Relaxed structures: Sc3In2N5

Films of Sc3In2N5 with (110) faces were cut to different thicknesses. Each has the bulk's composition, and bare surfaces. Indices refer to the conventional cell of the ordered crystal (I4/mmm). On the cubic axes of the simpler crystal in which Sc and In aren't told apart, (110) is of the type {100}. The in-plane lattice was held at the bulk's, and all atoms relaxed.

The (110) surface of Sc3In2N5 (I4/mmm), 4.5 Å film, relaxed in PBEsol (VASP):
20
Lattice="4.5437 0 0 -2.2718 11.3975 0 0 0 15.2718" pbc="T T F"
N 0 4.549 6.441
N 2.272 6.848 6.441
In 2.272 4.542 6.497
In 0 6.856 6.497
N 0 0 6.576
Sc 2.272 0 6.584
N 2.272 2.199 6.602
Sc 0 2.258 6.575
Sc 2.272 9.14 6.575
N 0 9.198 6.602
Sc 0 0 8.688
N 2.272 0 8.696
N 0 2.199 8.67
Sc 2.272 2.258 8.697
Sc 0 9.14 8.697
N 2.272 9.198 8.67
In 0 4.542 8.775
N 2.272 4.549 8.831
N 0 6.848 8.831
In 2.272 6.856 8.775

The (110) surface of Sc3In2N5 (I4/mmm), 6.8 Å film, relaxed in PBEsol (VASP):
30
Lattice="4.5437 0 0 -2.2718 11.3975 0 0 0 17.5436" pbc="T T F"
N 0 4.543 6.439
In 2.272 4.52 6.448
In 0 6.877 6.448
N 2.272 6.854 6.439
N 0 0 6.59
Sc 2.272 0 6.623
Sc 0 2.223 6.599
N 2.272 2.184 6.581
N 0 9.214 6.581
Sc 2.272 9.174 6.599
Sc 0 0 8.772
N 2.272 0 8.772
N 0 2.209 8.772
Sc 2.272 2.3 8.772
N 2.272 4.524 8.772
In 0 4.569 8.772
In 2.272 6.829 8.772
N 0 6.873 8.772
Sc 0 9.097 8.772
N 2.272 9.189 8.772
Sc 2.272 0 10.921
Sc 0 2.223 10.944
Sc 2.272 9.174 10.944
N 0 0 10.953
N 2.272 2.184 10.962
N 0 9.214 10.962
N 0 4.543 11.105
In 2.272 4.52 11.095
In 0 6.877 11.095
N 2.272 6.854 11.105

The (110) surface of Sc3In2N5 (I4/mmm), 9.1 Å film, relaxed in PBEsol (VASP):
40
Lattice="4.5437 0 0 -2.2718 11.3975 0 0 0 19.8154" pbc="T T F"
In 2.272 4.512 6.431
N 0 4.55 6.416
N 2.272 6.847 6.416
In 0 6.885 6.431
N 0 0 6.601
Sc 2.272 0 6.637
Sc 0 2.203 6.608
N 2.272 2.181 6.603
N 0 9.216 6.603
Sc 2.272 9.194 6.608
In 0 4.559 8.728
In 2.272 6.839 8.728
Sc 0 0 8.812
N 2.272 0 8.786
N 0 2.202 8.754
Sc 2.272 2.286 8.781
N 2.272 4.522 8.772
N 0 6.875 8.772
Sc 0 9.111 8.781
N 2.272 9.195 8.754
N 0 0 11.03
Sc 2.272 0 11.003
Sc 0 2.286 11.035
N 0 4.522 11.043
N 2.272 6.875 11.043
Sc 2.272 9.111 11.035
N 2.272 2.202 11.061
In 2.272 4.559 11.088
In 0 6.839 11.088
N 0 9.195 11.061
Sc 0 0 13.178
N 2.272 0 13.215
N 0 2.181 13.213
Sc 2.272 2.203 13.207
Sc 0 9.194 13.207
N 2.272 9.216 13.213
In 0 4.512 13.384
N 2.272 4.55 13.4
N 0 6.847 13.4
In 2.272 6.885 13.384
